Relaxed structures from a DFT study of C on Ti's site in TiO2 (P42/mnm)

They can include metastable forms and reference structures, such as a clean host or a free molecule. Learned potentials proposed many of the starting structures, and made any amorphous part.

A periodic cell (CO128Ti63, charge +3, atomic moments summing to 0.9 μB), relaxed in r2SCAN:
192
Lattice="-9.1927 -9.1927 0 9.1927 -9.1927 0 0 -9.1927 11.8124" pbc="T T T"
C 0.011 -17.484 0.017
O 1.2 -16.872 0.004
Ti -4.475 -13.901 0.027
Ti 0.033 -13.755 0.002
O 1.405 -12.37 0.002
O 7.699 -10.657 0.005
O -1.4 -10.589 0
O 3.196 -10.584 0.002
Ti -4.599 -9.194 0
Ti 4.601 -9.188 0
O -3.198 -7.801 0
O 1.414 -7.798 -0.001
O 6.034 -7.812 0.001
O -6.014 -6.026 0.002
O -1.402 -5.998 0.001
O 3.237 -6.003 0
Ti -0.007 -4.594 0.002
O -3.232 -3.242 0.005
O -8.527 -9.872 0.101
O -0.676 -17.42 1.166
Ti 6.913 -11.459 1.435
O -8.245 -10.156 1.353
Ti -2.279 -16.066 1.468
O -3.648 -14.73 1.506
O 0.924 -14.653 1.483
O -5.424 -12.958 1.462
O -0.895 -12.882 1.487
O 3.689 -12.897 1.486
Ti -6.737 -11.659 1.489
Ti -2.279 -11.501 1.481
Ti 2.316 -11.482 1.488
O -3.7 -10.098 1.477
O 0.901 -10.089 1.475
O 5.473 -10.112 1.478
O -5.53 -8.299 1.463
O -0.897 -8.29 1.468
O 3.719 -8.282 1.484
Ti -2.303 -6.893 1.467
Ti 2.304 -6.894 1.473
O -3.708 -5.508 1.482
O 0.911 -5.503 1.477
O -0.89 -3.699 1.479
Ti 2.37 -16.018 1.552
O -3.098 -17.046 2.915
O 1.392 -16.988 2.931
O -1.354 -15.224 2.942
Ti 4.661 -13.753 2.929
O -7.779 -12.39 2.93
O -6.003 -10.603 2.922
O 7.808 -10.533 2.914
Ti -4.58 -9.194 2.949
Ti -0.009 -9.181 2.902
Ti 4.609 -9.2 2.949
O 1.407 -7.795 2.95
Ti -0.005 -4.608 2.943
Ti -0.026 -18.326 3.042
O 3.202 -15.181 2.977
Ti -4.572 -13.8 3.033
Ti 0.032 -13.784 2.955
O -3.192 -12.403 2.957
O 1.405 -12.375 2.97
O 5.998 -12.397 2.979
O -1.399 -10.588 2.956
O 3.201 -10.587 2.969
O -3.201 -7.797 2.952
O -1.402 -5.997 2.954
O 3.214 -5.99 2.954
O 0.892 -19.261 4.359
O -0.878 -17.474 4.424
O 3.695 -17.485 4.427
Ti -2.302 -16.069 4.434
O -3.682 -14.707 4.439
O 0.912 -14.681 4.443
O 5.489 -14.688 4.441
O -5.485 -12.889 4.431
O -0.899 -12.893 4.436
O 3.689 -12.881 4.432
O 8.303 -12.874 4.42
Ti -6.893 -11.484 4.426
Ti -2.288 -11.5 4.436
Ti 2.307 -11.49 4.446
Ti 6.904 -11.485 4.42
O -3.701 -10.099 4.424
O 0.904 -10.091 4.413
O 5.5 -10.097 4.44
O -0.894 -8.294 4.429
O 3.72 -8.279 4.425
Ti -2.3 -6.893 4.427
Ti 2.305 -6.893 4.41
O 0.906 -5.495 4.427
Ti 2.296 -16.104 4.473
Ti 4.572 -13.758 5.85
Ti 0.019 -9.227 5.808
O 1.395 -21.567 5.887
O -1.388 -19.777 5.905
O 3.191 -19.775 5.891
Ti -4.596 -18.383 5.908
O -3.18 -16.996 5.9
O 1.404 -16.998 5.915
O -5.994 -15.189 5.91
O -1.391 -15.193 5.906
O 3.202 -15.182 5.911
O 7.791 -15.186 5.909
Ti 0.005 -13.785 5.916
O -3.186 -12.389 5.925
O 1.387 -12.358 5.941
O 5.997 -12.386 5.896
O -1.383 -10.587 5.909
O 3.175 -10.572 5.938
Ti -4.593 -9.194 5.906
O -3.185 -7.794 5.914
O 1.404 -7.809 5.898
Ti 0.004 -4.592 5.897
Ti 0.006 -18.404 5.971
Ti -4.603 -13.78 5.96
Ti -6.906 -16.095 7.341
O -0.897 -8.262 7.348
O -0.904 -22.087 7.38
Ti -2.298 -20.683 7.382
Ti 2.303 -20.686 7.386
O -3.717 -19.299 7.399
O 0.903 -19.285 7.381
O -5.5 -17.48 7.39
O -0.891 -17.489 7.375
O 3.723 -17.473 7.391
Ti -2.301 -16.089 7.384
Ti 2.307 -16.084 7.407
Ti 6.86 -16.042 7.375
O -8.289 -14.692 7.374
O -3.698 -14.695 7.382
O 0.916 -14.674 7.396
O 5.5 -14.693 7.374
O -5.496 -12.89 7.379
O -0.89 -12.877 7.397
O 3.69 -12.874 7.402
Ti -2.286 -11.489 7.396
Ti 2.268 -11.457 7.418
O -3.679 -10.094 7.378
O 0.866 -10.043 7.444
Ti -0.093 -9.067 8.718
O 1.404 -21.571 8.849
O -6.001 -15.185 8.839
Ti 4.616 -13.796 8.78
O -3.193 -12.392 8.838
Ti 0.011 -22.971 8.857
O -3.194 -21.598 8.859
O -1.402 -19.78 8.856
O 3.204 -19.783 8.851
Ti -4.604 -18.376 8.864
Ti -0.006 -18.383 8.888
Ti 4.611 -18.395 8.862
O 6.098 -17.05 8.893
O -7.808 -17.018 8.904
O -3.2 -16.992 8.861
O 1.407 -16.989 8.862
O -1.398 -15.192 8.858
O 3.217 -15.183 8.863
O 7.845 -15.238 8.877
Ti -0.005 -13.793 8.876
Ti -4.534 -13.743 8.881
O 1.37 -12.332 8.923
O 3.133 -10.556 8.93
O -1.351 -10.534 8.921
O 0.922 -23.844 10.331
O -0.894 -22.073 10.327
O 3.688 -22.09 10.33
Ti -2.292 -20.685 10.339
Ti 2.313 -20.675 10.336
O -3.706 -19.291 10.333
O 0.901 -19.284 10.331
O 5.477 -19.306 10.337
O -0.895 -17.485 10.336
O 3.721 -17.475 10.328
Ti -2.302 -16.087 10.337
Ti 2.305 -16.089 10.342
Ti -6.833 -16.012 10.268
O -3.708 -14.7 10.331
O 0.913 -14.693 10.336
O 5.534 -14.729 10.312
O 3.768 -12.955 10.349
O -0.904 -12.905 10.346
O -5.52 -17.478 10.361
Ti 6.881 -16.049 10.351
Ti 2.498 -11.691 10.37
Ti -2.271 -11.456 10.389
O 8.551 -17.52 10.662
O -1.392 -24.35 11.802
Ti 4.601 -22.963 11.81
O -3.185 -21.617 11.811
O -5.977 -19.825 11.806
Ti 0.009 -18.393 11.803
O 1.432 -12.416 11.802

A periodic cell (CO52Ti25, charge +4), relaxed in r2SCAN:
78
Lattice="9.1927 0 -2.9531 0 4.5963 -8.8593 4.5963 9.1927 0" pbc="T T T"
O 12.706 12.125 -11.628
O 8.512 5.474 -10.64
O 10.122 8.253 -10.361
Ti 6.776 6.996 -10.328
O 8.305 10.037 -10.256
O 10.116 12.854 -10.34
Ti 11.363 11.375 -10.2
O 6.051 5.931 -8.88
O 10.595 5.928 -8.884
O 3.163 7.684 -8.863
O 7.855 7.685 -8.868
Ti 9.259 9.014 -8.881
O 12.401 12.381 -8.888
Ti 4.659 4.562 -8.844
O 1.193 5.895 -8.839
Ti 4.422 9.101 -8.779
O 10.589 10.532 -8.759
O 5.771 10.78 -8.773
O 7.793 12.349 -8.818
Ti 9.095 4.661 -8.712
O 4.772 12.249 -8.397
O 5.512 3.664 -7.356
O 3.706 5.462 -7.412
Ti 6.847 6.921 -7.369
O 10.124 8.211 -7.356
O 5.533 8.304 -7.416
O 8.331 9.986 -7.371
O 12.913 10.072 -7.395
Ti 7.136 11.295 -7.371
O 8.284 5.46 -7.348
Ti 2.346 6.843 -7.296
O 3.601 9.956 -7.328
Ti 11.583 11.437 -7.326
O 3.144 3.208 -5.959
Ti 4.604 4.567 -5.936
O 10.622 5.939 -5.892
O 5.986 5.983 -5.914
O 3.219 7.717 -5.902
O 7.821 7.748 -5.907
O 10.674 10.513 -5.86
O 5.982 10.605 -5.944
O 7.842 3.117 -5.846
Ti 9.233 4.455 -5.816
Ti 9.298 9.085 -5.841
Ti 4.651 9.23 -5.841
Ti 2.313 2.258 -4.454
O 0.871 3.7 -4.492
O 8.318 5.448 -4.457
Ti 11.436 6.764 -4.479
Ti 6.91 6.869 -4.467
O 8.307 10.063 -4.451
Ti 6.776 2.333 -4.381
O 5.467 3.657 -4.431
O 10.11 3.658 -4.373
O 3.718 5.472 -4.412
Ti 2.37 6.878 -4.409
O 5.513 8.269 -4.411
O 10.169 8.279 -4.378
O 8.478 0.927 -4.047
O 1.362 1.437 -2.987
O 3.193 3.166 -2.96
O 6.054 5.922 -2.951
O 7.9 7.708 -2.997
C 9.125 1.03 -2.919
O 5.975 1.401 -2.916
O 7.751 3.233 -2.93
Ti 9.124 4.628 -2.916
Ti 4.648 4.695 -2.938
O 10.593 6.021 -2.935
O 3.192 7.787 -2.909
Ti 4.657 9.108 -2.858
Ti 9.181 9.189 -2.923
O 5.691 8.254 -1.732
Ti 2.352 2.292 -1.576
O 3.66 0.835 -1.46
O 3.681 5.457 -1.455
Ti 6.973 6.976 -1.512
O 5.487 3.711 -1.418

A periodic cell (CO128Ti63, charge +4), relaxed in r2SCAN:
192
Lattice="-9.1927 -9.1927 0 9.1927 -9.1927 0 0 -9.1927 11.8124" pbc="T T T"
C -0.075 -17.312 0.016
O 1.183 -17.037 0.004
O -1.433 -15.128 0.01
Ti 4.569 -13.804 0.022
Ti -0.018 -13.743 0.004
O -3.216 -12.398 0
O 1.393 -12.374 0
O -6.07 -10.575 0.041
O -1.418 -10.585 0.002
Ti -0.015 -9.19 0.035
O 1.389 -7.784 0.002
O 5.986 -7.763 0.004
O 3.224 -6.009 0.001
Ti -0.121 -4.665 0.023
O 1.136 -2.959 0.068
O -1.101 -1.609 0.143
O 0.162 -1.51 0.452
O -0.686 -17.475 1.154
O 5.527 -10.1 1.448
O 0.926 -5.444 1.448
Ti -2.409 -15.965 1.469
O -3.716 -14.669 1.492
O 0.888 -14.692 1.46
O -5.517 -12.92 1.458
O -0.908 -12.871 1.488
O 3.691 -12.892 1.474
Ti -6.723 -11.606 1.516
Ti -2.322 -11.478 1.463
Ti 2.291 -11.475 1.467
O -3.74 -10.094 1.471
O 0.893 -10.085 1.481
O -5.538 -8.272 1.46
O -0.918 -8.293 1.476
O 3.706 -8.289 1.484
Ti -2.33 -6.917 1.5
Ti 2.29 -6.891 1.467
O -3.711 -5.49 1.478
O -0.993 -3.775 1.504
Ti 2.324 -16.036 1.556
Ti 6.762 -11.587 1.571
O -3.131 -17.02 2.918
O 1.358 -17.031 2.91
O -1.383 -15.216 2.935
O -3.23 -12.389 2.941
O 1.402 -12.391 2.943
O -7.85 -12.322 2.916
O -1.422 -10.581 2.95
O 3.217 -10.595 2.942
O -6.089 -10.535 2.908
O 7.808 -10.549 2.887
Ti 4.599 -9.188 2.95
O 1.387 -7.772 2.942
O 3.198 -5.973 2.941
O 3.165 -15.192 2.966
Ti -4.605 -13.787 3.024
Ti 0 -13.789 2.952
Ti 4.562 -13.788 2.97
O 5.971 -12.397 3.024
Ti -4.604 -9.174 2.956
Ti -0.007 -9.197 2.97
O -3.223 -7.795 2.954
O -1.402 -6.016 2.954
Ti -0.01 -4.582 2.962
Ti -0.12 -18.284 3.109
O 0.839 -19.238 4.381
O 3.673 -17.48 4.424
Ti -2.359 -16.039 4.433
O -3.715 -14.672 4.43
O 0.887 -14.703 4.429
O 5.482 -14.704 4.413
O -5.524 -12.856 4.417
O -0.919 -12.893 4.418
O 3.687 -12.904 4.432
O 8.29 -12.867 4.421
Ti -2.318 -11.501 4.394
Ti 2.298 -11.481 4.402
O -3.737 -10.1 4.413
O 0.899 -10.085 4.417
O 5.518 -10.076 4.428
O -0.907 -8.289 4.428
O 3.712 -8.272 4.401
Ti -2.283 -6.891 4.442
Ti 2.301 -6.868 4.394
O 0.898 -5.475 4.426
O -0.926 -17.458 4.465
Ti 2.26 -16.115 4.493
Ti -6.948 -11.471 4.453
Ti 6.925 -11.448 4.49
O 1.369 -21.543 5.9
O -1.382 -19.777 5.928
O 3.154 -19.756 5.893
Ti -4.595 -18.37 5.899
Ti 4.599 -18.363 5.908
O -3.206 -16.961 5.896
O 1.391 -17.006 5.925
O 5.986 -16.984 5.91
O -6 -15.166 5.895
O -1.414 -15.173 5.893
O 3.188 -15.206 5.898
O 7.779 -15.174 5.907
Ti -0.01 -13.78 5.907
Ti 4.631 -13.819 5.884
Ti 9.172 -13.784 5.917
O -3.205 -12.378 5.91
O 1.389 -12.384 5.885
O 6.002 -12.384 5.896
O -1.399 -10.581 5.877
O 3.196 -10.584 5.888
Ti -0.006 -9.169 5.905
O 1.4 -7.788 5.878
Ti 0.015 -18.399 6.023
Ti -4.63 -13.749 5.964
Ti -6.93 -16.103 7.319
O 3.686 -12.902 7.339
Ti 2.28 -11.491 7.326
Ti -2.257 -11.441 7.317
O -0.898 -8.279 7.342
O -0.92 -22.083 7.396
Ti -2.318 -20.689 7.416
Ti 2.302 -20.669 7.397
O -3.686 -19.261 7.365
O 0.896 -19.275 7.419
O -5.513 -17.478 7.376
O -0.908 -17.477 7.388
O 3.711 -17.474 7.41
Ti 2.305 -16.073 7.418
Ti 6.937 -16.125 7.401
Ti -2.284 -16.047 7.381
O -8.29 -14.664 7.366
O -3.711 -14.667 7.384
O 0.889 -14.692 7.374
O 5.485 -14.691 7.401
O -5.509 -12.873 7.394
O -0.893 -12.866 7.388
O -3.7 -10.094 7.371
O 0.901 -10.08 7.381
Ti -4.589 -18.37 8.843
O -3.215 -16.973 8.85
O -7.841 -16.92 8.836
O -5.997 -15.177 8.844
Ti 4.543 -13.748 8.781
O -3.2 -12.385 8.838
O 1.432 -12.414 8.841
O 3.275 -10.637 8.798
Ti -0.001 -22.973 8.867
O -3.236 -21.565 8.863
O 1.398 -21.573 8.858
O -1.417 -19.772 8.867
O 3.212 -19.784 8.865
Ti -0.024 -18.374 8.93
Ti 4.606 -18.394 8.866
O 1.383 -16.97 8.875
O 6.071 -17.033 8.907
O -1.401 -15.187 8.864
O 3.183 -15.172 8.866
O 7.822 -15.22 8.884
Ti -4.6 -13.794 8.89
Ti 0.056 -13.75 8.866
O -1.42 -10.537 8.881
Ti 0.058 -9.232 8.892
O 1.056 -10.094 10.06
Ti -6.867 -16.025 10.235
Ti -2.354 -11.56 10.229
O -0.912 -22.065 10.323
O 3.69 -22.087 10.341
Ti -2.322 -20.667 10.346
Ti 2.293 -20.675 10.339
O -3.726 -19.275 10.346
O 0.891 -19.277 10.344
O -5.563 -17.498 10.323
O 3.707 -17.485 10.325
Ti -2.321 -16.094 10.308
Ti 2.282 -16.083 10.346
Ti 6.819 -16.01 10.35
O -3.71 -14.68 10.339
O 5.49 -14.68 10.306
O -0.925 -12.89 10.326
Ti 2.342 -11.366 10.262
O 0.896 -23.874 10.352
O 5.543 -19.283 10.371
O -0.921 -17.48 10.353
O 0.921 -14.64 10.381
O 3.66 -12.903 10.367
O 8.473 -17.414 10.706
Ti 4.586 -13.801 11.727
O 6 -21.546 11.8
O 3.198 -19.774 11.81
Ti 4.594 -18.375 11.806
Ti -4.618 -18.344 11.809
O -3.233 -16.982 11.808
O -6.039 -15.227 11.807
O -1.427 -15.208 11.81

A periodic cell (CO52Ti25, charge +4), relaxed in r2SCAN:
78
Lattice="9.1927 0 -2.9531 0 4.5963 -8.8593 4.5963 9.1927 0" pbc="T T T"
C 13.299 13.288 -10.989
O 8.313 5.234 -10.506
Ti 6.737 6.947 -10.36
O 10.124 8.231 -10.36
O 8.329 10.033 -10.315
O 10.074 12.904 -10.345
Ti 11.359 11.388 -10.193
O 5.972 5.979 -8.884
O 10.616 6.036 -8.875
O 3.106 7.733 -8.882
O 7.828 7.695 -8.906
O 5.949 10.626 -8.915
O 7.868 12.305 -8.854
Ti 4.658 4.569 -8.789
Ti 9.207 9.005 -8.832
Ti 4.504 9.241 -8.845
O 10.548 10.564 -8.801
O 12.338 12.381 -8.849
Ti 9.303 4.72 -8.704
Ti 6.946 11.422 -7.472
O 5.251 12.9 -7.53
O 5.488 3.729 -7.354
O 3.659 5.508 -7.421
O 8.292 5.528 -7.378
Ti 6.839 6.936 -7.361
O 5.482 8.314 -7.407
O 10.109 8.278 -7.351
O 8.24 10.025 -7.418
O 3.653 10.072 -7.379
O 12.879 10.134 -7.396
Ti 11.52 11.57 -7.365
Ti 11.531 6.931 -7.25
Ti 2.488 7.011 -7.216
O 3.147 3.241 -5.997
O 5.962 10.65 -5.956
O 7.764 3.257 -5.895
Ti 4.566 4.583 -5.856
O 5.969 6.028 -5.913
O 7.781 7.789 -5.918
Ti 4.687 9.249 -5.895
Ti 9.201 9.294 -5.9
O 10.536 10.633 -5.911
Ti 9.063 4.632 -5.844
O 10.607 6.041 -5.836
O 3.254 7.83 -5.831
O 8.262 0.987 -4.524
Ti 2.3 2.301 -4.515
Ti 6.845 6.992 -4.473
Ti 6.916 2.216 -4.393
O 10.057 3.69 -4.425
O 0.918 3.758 -4.429
O 5.483 3.754 -4.423
O 3.676 5.521 -4.422
O 8.278 5.503 -4.384
Ti 11.467 6.875 -4.404
O 10.117 8.325 -4.426
O 5.519 8.363 -4.425
O 8.26 10.088 -4.444
O 1.37 1.52 -3.041
O 3.226 3.241 -3.025
Ti 4.669 4.697 -2.981
Ti 9.198 9.096 -2.993
O 5.914 1.418 -2.94
O 7.786 3.178 -2.92
Ti 9.171 4.523 -2.94
O 10.613 6.04 -2.946
O 5.949 6.095 -2.908
O 3.274 7.802 -2.896
O 7.817 7.781 -2.942
Ti 4.493 9.371 -2.947
O 12.566 7.927 -2.846
Ti 2.33 2.496 -1.671
O 3.552 0.888 -1.453
O 5.465 3.707 -1.473
O 3.664 5.497 -1.456
Ti 7.044 6.75 -1.473
O 5.92 8.692 -1.459
O 1.92 0.445 -0.802

A periodic cell (CO52Ti25, charge +4), relaxed in r2SCAN:
78
Lattice="9.1927 0 -2.9531 0 4.5963 -8.8593 4.5963 9.1927 0" pbc="T T T"
O 8.569 5.502 -10.436
Ti 6.862 6.982 -10.388
O 8.274 10.078 -10.353
O 10.113 12.901 -10.388
O 10.115 8.327 -10.339
Ti 11.433 11.469 -10.25
Ti 4.652 4.587 -8.889
O 6.068 5.953 -8.918
O 10.595 6.049 -8.856
O 3.157 7.764 -8.891
O 7.813 7.773 -8.881
Ti 4.529 9.148 -8.928
O 5.959 10.636 -8.855
O 10.591 10.62 -8.873
O 7.8 12.395 -8.914
O 12.394 12.409 -8.872
Ti 9.146 9.133 -8.838
Ti 9.093 4.579 -8.679
O 1.25 5.879 -8.722
C 0.505 5.097 -8.026
O 0.946 3.991 -7.48
Ti 6.954 11.528 -7.466
O 5.486 3.692 -7.372
O 3.712 5.528 -7.436
Ti 6.817 6.899 -7.395
Ti 11.426 6.905 -7.416
O 5.472 8.298 -7.427
O 10.063 8.332 -7.385
O 3.671 10.111 -7.444
O 8.286 10.137 -7.4
O 12.88 10.105 -7.428
O 8.257 5.485 -7.33
Ti 2.394 7.007 -7.31
Ti 11.483 11.447 -7.311
Ti 4.553 4.673 -5.989
O 10.558 5.976 -5.96
Ti 4.614 9.312 -6.021
O 5.949 10.671 -5.973
O 7.817 3.135 -5.853
O 3.15 3.241 -5.922
O 5.985 6.006 -5.912
O 3.209 7.835 -5.901
O 7.769 7.807 -5.932
O 12.332 7.842 -5.921
Ti 9.142 9.195 -5.901
O 10.643 10.554 -5.858
Ti 9.176 4.543 -5.826
Ti 2.299 2.318 -4.501
O 3.67 5.525 -4.451
Ti 11.358 6.882 -4.528
O 5.495 8.298 -4.508
Ti 6.685 2.484 -4.402
O 0.878 3.697 -4.415
O 5.407 3.728 -4.439
O 10.105 3.694 -4.402
O 8.303 5.508 -4.419
Ti 6.967 6.883 -4.436
O 10.02 8.274 -4.437
O 8.27 10.122 -4.444
O 13.369 8.802 -3.736
O 12.556 7.8 -3.225
Ti 4.63 9.077 -3.162
O 6.058 1.365 -2.978
O 3.151 3.171 -2.957
O 7.819 3.176 -3.002
Ti 4.518 4.738 -2.978
O 5.96 6.008 -2.977
O 10.62 6.054 -2.951
Ti 9.153 9.196 -2.958
O 1.308 1.385 -2.925
Ti 9.265 4.594 -2.926
O 7.716 7.84 -2.936
Ti 2.31 2.262 -1.592
O 3.695 0.905 -1.473
O 5.502 3.701 -1.51
O 3.639 5.463 -1.498
Ti 6.914 6.782 -1.469
O 5.353 8.28 -1.523

A periodic cell (CO52Ti25, charge +4), relaxed in HSE06:
78
Lattice="9.1927 0 -2.9531 0 4.5963 -8.8593 4.5963 9.1927 0" pbc="T T T"
O 8.503 5.679 -10.724
Ti 6.82 6.994 -10.37
O 10.111 8.268 -10.374
O 10.062 12.87 -10.361
O 8.41 10.06 -10.337
Ti 11.46 11.419 -10.244
Ti 4.566 4.594 -8.923
O 1.195 5.972 -8.905
O 6.058 5.954 -8.914
O 10.62 5.966 -8.875
O 3.15 7.737 -8.893
O 7.813 7.764 -8.886
Ti 4.54 9.178 -8.891
O 6.077 10.475 -8.912
O 7.721 12.38 -8.909
O 12.318 12.437 -8.868
Ti 9.219 4.536 -8.824
Ti 9.258 9.009 -8.827
O 10.634 10.556 -8.835
O 4.702 12.661 -8.762
Ti 6.982 11.357 -7.463
O 5.263 12.589 -7.492
O 5.444 3.683 -7.384
O 3.688 5.485 -7.437
O 8.326 5.482 -7.445
Ti 6.873 6.829 -7.408
O 5.483 8.243 -7.42
O 10.118 8.256 -7.366
O 3.719 10.03 -7.381
O 8.361 10.052 -7.404
O 12.9 10.119 -7.422
Ti 11.4 11.561 -7.366
Ti 2.38 6.933 -7.338
O 3.125 3.202 -5.975
Ti 4.577 4.654 -5.954
Ti 4.702 9.159 -6.008
O 7.795 3.201 -5.913
Ti 9.097 4.603 -5.888
O 5.993 5.997 -5.929
O 10.644 6.006 -5.903
O 3.194 7.76 -5.921
O 7.774 7.787 -5.913
Ti 9.217 9.215 -5.879
O 6.042 10.521 -5.931
O 10.667 10.564 -5.877
Ti 2.341 2.281 -4.53
O 0.864 3.688 -4.531
O 5.445 3.712 -4.465
O 10.088 3.713 -4.474
O 8.324 5.517 -4.461
Ti 11.482 6.9 -4.496
O 8.32 10.087 -4.459
Ti 6.789 2.43 -4.392
O 3.711 5.506 -4.44
Ti 2.29 6.836 -4.447
Ti 6.935 6.985 -4.437
O 5.442 8.325 -4.38
O 10.1 8.29 -4.408
O 8.505 1.011 -4.129
Ti 4.497 9.339 -3.13
C 9.125 1.127 -2.994
O 1.402 1.376 -2.96
O 5.989 1.427 -2.968
O 3.166 3.189 -3.008
O 7.731 3.306 -2.984
Ti 9.318 4.589 -3.015
Ti 4.628 4.713 -2.97
O 10.632 6.03 -2.961
Ti 9.237 9.186 -2.951
O 5.987 6.024 -2.931
O 3.249 7.846 -2.867
O 7.737 7.807 -2.939
O 12.539 7.702 -2.843
Ti 2.363 2.333 -1.628
O 3.693 0.891 -1.479
O 5.456 3.677 -1.51
O 3.707 5.472 -1.482
Ti 7.117 6.65 -1.486

A periodic cell (CO52Ti25, charge +3, net moment 1 μB), relaxed in HSE06:
78
Lattice="9.1927 0 -2.9531 0 4.5963 -8.8593 4.5963 9.1927 0" pbc="T T T"
O 8.512 5.563 -10.677
Ti 6.84 6.978 -10.375
Ti 11.491 11.512 -10.373
O 10.038 12.873 -10.362
O 10.116 8.276 -10.347
O 8.344 10.005 -10.341
Ti 4.592 4.571 -8.916
O 6.038 5.955 -8.915
O 10.598 5.979 -8.882
O 1.183 6.115 -8.887
O 3.159 7.74 -8.895
O 7.804 7.741 -8.888
Ti 4.549 9.231 -8.905
O 6.023 10.537 -8.903
O 7.819 12.309 -8.89
O 12.366 12.424 -8.911
Ti 9.15 4.648 -8.797
Ti 9.347 9.059 -8.834
O 10.594 10.557 -8.825
O 5.275 13.114 -8.754
O 5.527 12.818 -7.539
O 5.478 3.696 -7.384
O 3.674 5.466 -7.428
O 8.28 5.484 -7.431
Ti 6.86 6.901 -7.427
O 10.112 8.246 -7.365
O 5.477 8.27 -7.422
O 8.346 10.01 -7.397
O 3.705 10.05 -7.4
O 12.888 10.114 -7.421
Ti 7.069 11.303 -7.414
Ti 11.404 11.539 -7.419
Ti 11.466 6.814 -7.318
Ti 2.38 6.925 -7.323
O 3.163 3.161 -5.955
Ti 4.59 4.673 -5.953
O 10.581 5.968 -5.959
Ti 4.639 9.157 -6.001
O 6.001 10.562 -5.959
O 7.796 3.16 -5.909
Ti 9.128 4.61 -5.873
O 5.962 6.006 -5.922
O 3.202 7.775 -5.928
O 7.754 7.776 -5.913
O 10.652 10.542 -5.893
Ti 9.231 9.176 -5.843
Ti 2.264 2.318 -4.51
O 0.851 3.704 -4.549
O 5.469 3.699 -4.459
O 10.077 3.713 -4.499
O 8.281 5.488 -4.455
O 8.293 10.078 -4.459
Ti 6.799 2.417 -4.43
O 3.703 5.481 -4.445
Ti 11.504 6.946 -4.38
Ti 6.91 6.964 -4.431
O 5.433 8.339 -4.384
O 10.034 8.261 -4.415
O 8.553 0.845 -4.122
Ti 4.482 9.328 -3.12
C 9.191 0.899 -2.96
O 1.377 1.373 -2.962
O 5.978 1.399 -2.974
O 3.153 3.179 -3.005
O 7.75 3.219 -2.991
Ti 9.299 4.553 -3.003
Ti 4.622 4.683 -2.969
O 10.549 5.933 -2.962
O 12.261 7.673 -2.953
Ti 9.191 9.242 -2.953
O 5.966 6.015 -2.926
O 3.215 7.822 -2.91
O 7.714 7.79 -2.926
Ti 2.346 2.336 -1.586
O 3.665 0.884 -1.471
O 5.477 3.682 -1.511
O 3.683 5.454 -1.5
Ti 7.113 6.657 -1.471

A periodic cell (CO52Ti25, charge +2), relaxed in HSE06:
78
Lattice="9.1927 0 -2.9531 0 4.5963 -8.8593 4.5963 9.1927 0" pbc="T T T"
O 8.38 5.4 -10.672
Ti 6.782 7 -10.376
Ti 11.471 11.456 -10.382
O 10.047 12.871 -10.357
O 10.123 8.289 -10.334
O 8.338 10.003 -10.348
Ti 4.604 4.561 -8.918
O 6.034 5.976 -8.912
O 10.601 6.014 -8.88
O 1.533 6.21 -8.883
O 7.823 7.725 -8.907
O 3.286 7.857 -8.889
Ti 4.562 9.254 -8.896
O 6.022 10.619 -8.909
O 7.809 12.367 -8.902
O 12.35 12.398 -8.889
Ti 9.2 4.556 -8.798
Ti 9.319 9.111 -8.827
O 10.583 10.56 -8.816
O 5.173 13.218 -8.784
O 5.515 12.881 -7.473
O 5.491 3.706 -7.383
O 3.724 5.493 -7.411
O 8.29 5.464 -7.444
Ti 2.343 6.884 -7.434
Ti 6.911 6.901 -7.433
O 5.524 8.311 -7.423
O 10.1 8.275 -7.365
O 8.313 10.045 -7.407
O 3.722 10.085 -7.387
O 12.904 10.113 -7.409
Ti 6.989 11.385 -7.401
Ti 11.441 11.552 -7.396
Ti 4.575 4.664 -5.968
O 10.578 5.979 -5.973
Ti 4.628 9.125 -6.016
O 7.808 3.142 -5.898
O 3.188 3.195 -5.933
Ti 9.171 4.659 -5.879
O 5.989 6.021 -5.92
O 3.233 7.814 -5.887
O 7.777 7.776 -5.923
Ti 9.18 9.186 -5.878
O 6.017 10.601 -5.945
O 10.632 10.563 -5.886
Ti 2.315 2.292 -4.461
O 0.866 3.689 -4.521
O 5.493 3.735 -4.455
O 10.094 3.717 -4.504
O 3.712 5.517 -4.458
O 8.281 5.478 -4.453
Ti 2.295 6.878 -4.456
Ti 6.764 2.436 -4.438
Ti 6.892 6.885 -4.421
Ti 11.453 6.93 -4.42
O 5.467 8.345 -4.391
O 10.031 8.273 -4.441
O 8.282 10.079 -4.449
O 8.484 0.706 -4.087
Ti 4.518 9.29 -3.141
O 5.97 1.408 -2.98
O 3.201 3.224 -3.036
O 7.785 3.176 -2.983
Ti 9.29 4.486 -2.996
Ti 4.513 4.653 -2.979
O 10.535 5.906 -2.966
O 12.182 7.658 -2.958
Ti 9.183 9.202 -2.957
C 8.822 0.368 -2.915
O 1.39 1.381 -2.928
O 5.978 6.055 -2.936
O 3.215 7.825 -2.911
O 7.738 7.808 -2.931
O 3.722 0.903 -1.49
Ti 2.339 2.294 -1.47
O 5.504 3.733 -1.523
O 3.694 5.497 -1.512
Ti 7.117 6.672 -1.482
